Relaxed structures: NiCu5Al4

One point defect at a time was put into NiCu5Al4: Al vacancy (next to 2 Al, 8 Cu and 1 Ni); Cu vacancy (next to 6 Al, 4 Cu and 2 Ni); Al-on-Cu antisite (next to 6 Al, 4 Cu and 2 Ni). The perfect cell has 30 atoms. Its lattice was held, and the atoms relaxed.

NiCu5Al4 (Cm), relaxed in PBEsol:
{"group": "Cm", "cell": {"a": 11.676, "b": 4.065, "c": 6.47, "beta": 121.89}, "sites": [["Al", "2a", 0.0939, 0.5, 0.0426], ["Al", "2a", 0.2505, 0, 0.4649], ["Al", "2a", 0.422, 0.5, 0.7394], ["Al", "2a", 0.4861, 0, 0.3755], ["Cu", "2a", 0.0019, 0, 0.163], ["Cu", "2a", 0.096, 0, 0.6183], ["Cu", "2a", 0.2156, 0, 0.0606], ["Cu", "2a", 0.2278, 0.5, 0.8309], ["Cu", "2a", 0.3414, 0.5, 0.3076], ["Ni", "2a", 0.3649, 0, 0.8973]]}

A neutral Al vacancy (next to 2 Al, 8 Cu and 1 Ni) in NiCu5Al4 (Cm), 30-atom cell, relaxed in r2SCAN:
29
Lattice="-3.8082 0 5.263 2.2058 -6.1111 5.4128 2.2058 6.1111 5.4128" pbc="T T T"
Cu 1.08 -2.025 3.421
Cu -0.494 0 3.362
Cu 1.08 2.025 3.421
Al 1.597 -4.077 4.657
Al -2.489 0 4.73
Al 1.597 4.077 4.657
Al 1.522 0 4.761
Al -0.666 -2.045 5.122
Al -0.666 2.045 5.122
Cu 1.574 -2.014 6.274
Cu 1.574 2.014 6.274
Cu -2.088 0 7.351
Al 0.883 -4.06 7.546
Al 0.883 4.06 7.546
Cu -0.549 -2.011 7.598
Cu -0.549 2.011 7.598
Cu 1.733 -2.016 8.741
Cu 1.733 2.016 8.741
Cu 3.295 0 8.804
Al -0.297 -2.025 10.115
Al -0.297 2.025 10.115
Al 1.528 0 10.462
Ni -0.586 -4.07 11.598
Ni -0.555 0 11.571
Ni -0.586 4.07 11.598
Cu 3.765 0 11.654
Cu 0.226 -2.032 12.739
Cu 0.226 2.032 12.739
Cu 1.658 0 12.99

A neutral Al vacancy (next to 2 Al, 8 Cu and 1 Ni) in NiCu5Al4 (Cm), 30-atom cell, relaxed in PBEsol:
29
Lattice="-3.7905 0 5.2433 2.2103 -6.098 5.4032 2.2103 6.098 5.4032" pbc="T T T"
Cu -0.484 0 3.338
Cu 1.064 -2.022 3.403
Cu 1.064 2.022 3.403
Al 1.614 -4.067 4.631
Al 1.614 4.067 4.631
Al -2.461 0 4.718
Al 1.526 0 4.743
Al -0.648 -2.054 5.129
Al -0.648 2.054 5.129
Cu 1.588 -2.001 6.269
Cu 1.588 2.001 6.269
Cu -2.064 0 7.323
Al 0.857 -4.044 7.527
Al 0.857 4.044 7.527
Cu -0.535 -1.977 7.593
Cu -0.535 1.977 7.593
Cu 1.751 -2.007 8.717
Cu 1.751 2.007 8.717
Cu 3.292 0 8.776
Al -0.271 -2.018 10.092
Al -0.271 2.018 10.092
Al 1.552 0 10.452
Ni -0.543 0 11.549
Ni -0.577 -4.06 11.571
Cu 3.785 0 11.634
Ni -0.577 4.06 11.571
Cu 0.267 -2.035 12.698
Cu 0.267 2.035 12.698
Cu 1.673 0 12.969

A neutral Cu vacancy (next to 6 Al, 4 Cu and 2 Ni) in NiCu5Al4 (Cm), 30-atom cell, relaxed in r2SCAN:
29
Lattice="-3.8082 0 5.263 2.2058 -6.1111 5.4128 2.2058 6.1111 5.4128" pbc="T T T"
Cu 1.035 -2.025 3.387
Cu -0.517 0 3.364
Cu 1.035 2.025 3.387
Al 1.642 -4.068 4.608
Al 1.642 4.068 4.608
Al 1.579 0 4.654
Al -2.669 0 4.908
Al -0.704 -2.01 5.097
Al -0.704 2.01 5.097
Cu 1.559 -2.045 6.224
Cu 1.559 2.045 6.224
Cu -1.948 0 7.347
Al 0.911 -4.158 7.436
Al 0.911 4.158 7.436
Cu -0.556 -2.064 7.603
Al 0.861 0 7.554
Cu -0.556 2.064 7.603
Cu 1.737 -2.063 8.735
Cu 1.737 2.063 8.735
Cu 3.188 0 8.841
Al -0.27 -1.992 10.123
Al -0.27 1.992 10.123
Al 1.629 0 10.703
Ni -0.598 -4.032 11.597
Ni -0.615 0 11.595
Ni -0.598 4.032 11.597
Cu 0.268 -2.007 12.718
Cu 0.268 2.007 12.718
Cu 1.632 0 13.161

A neutral Cu vacancy (next to 6 Al, 4 Cu and 2 Ni) in NiCu5Al4 (Cm), 30-atom cell, relaxed in PBEsol:
29
Lattice="-3.7905 0 5.2433 2.2103 -6.098 5.4032 2.2103 6.098 5.4032" pbc="T T T"
Cu -0.504 0 3.342
Cu 1.027 -2.017 3.374
Cu 1.027 2.017 3.374
Al 1.66 -4.057 4.578
Al 1.596 0 4.63
Al 1.66 4.057 4.578
Al -2.659 0 4.909
Al -0.688 -1.998 5.098
Al -0.688 1.998 5.098
Cu 1.573 -2.039 6.208
Cu 1.573 2.039 6.208
Cu -1.921 0 7.319
Al 0.901 -4.154 7.411
Al 0.901 4.154 7.411
Al 0.846 0 7.541
Cu -0.545 -2.067 7.595
Cu -0.545 2.067 7.595
Cu 1.755 -2.065 8.7
Cu 1.755 2.065 8.7
Cu 3.171 0 8.816
Al -0.231 -1.984 10.103
Al -0.231 1.984 10.103
Al 1.668 0 10.714
Ni -0.585 -4.02 11.573
Ni -0.598 0 11.568
Ni -0.585 4.02 11.573
Cu 0.291 -2.001 12.678
Cu 0.291 2.001 12.678
Cu 1.637 0 13.168

A neutral Al-on-Cu antisite (next to 6 Al, 4 Cu and 2 Ni) in NiCu5Al4 (Cm), 30-atom cell, relaxed in r2SCAN:
30
Lattice="-3.8082 0 5.263 2.2058 -6.1111 5.4128 2.2058 6.1111 5.4128" pbc="T T T"
Al -0.542 0 0.95
Cu 0.996 -2.022 3.377
Cu -0.456 0 3.39
Cu 0.996 2.022 3.377
Al 1.638 -4.019 4.574
Al -2.455 0 4.614
Al 1.664 0 4.613
Al 1.638 4.019 4.574
Al -0.674 -2.038 5.175
Al -0.674 2.038 5.175
Cu 1.574 -2.05 6.266
Cu 1.574 2.05 6.266
Cu -1.957 0 7.303
Al 0.878 0 7.501
Cu -0.584 -1.994 7.639
Cu -0.584 1.994 7.639
Al 0.788 -3.995 7.667
Al 0.788 3.995 7.667
Cu 1.737 -1.998 8.78
Cu 3.296 0 8.828
Cu 1.737 1.998 8.78
Al -0.274 -2.043 10.154
Al -0.274 2.043 10.154
Al 1.484 0 10.464
Ni -0.666 -4.112 11.568
Ni -0.609 0 11.596
Ni -0.666 4.112 11.568
Cu 0.253 -2.058 12.714
Cu 0.253 2.058 12.714
Cu 1.68 0 12.933

A neutral Al-on-Cu antisite (next to 6 Al, 4 Cu and 2 Ni) in NiCu5Al4 (Cm), 30-atom cell, relaxed in PBEsol:
30
Lattice="-3.7905 0 5.2433 2.2103 -6.098 5.4032 2.2103 6.098 5.4032" pbc="T T T"
Al -0.535 0 0.96
Cu 0.973 -2.017 3.352
Cu -0.446 0 3.39
Cu 0.973 2.017 3.352
Al 1.636 -3.999 4.562
Al -2.454 0 4.585
Al 1.717 0 4.557
Al 1.636 3.999 4.562
Al -0.65 -2.004 5.184
Al -0.65 2.004 5.184
Cu 1.593 -2.044 6.258
Cu 1.593 2.044 6.258
Cu -1.936 0 7.252
Al 0.871 0 7.465
Cu -0.578 -1.982 7.647
Cu -0.578 1.982 7.647
Al 0.772 -3.982 7.653
Al 0.772 3.982 7.653
Cu 1.753 -1.988 8.75
Cu 3.305 0 8.805
Cu 1.753 1.988 8.75
Al -0.228 -2.052 10.147
Al -0.228 2.052 10.147
Al 1.508 0 10.443
Ni -0.648 -4.1 11.535
Ni -0.648 4.1 11.535
Ni -0.59 0 11.569
Cu 0.274 -2.056 12.685
Cu 0.274 2.056 12.685
Cu 1.692 0 12.901
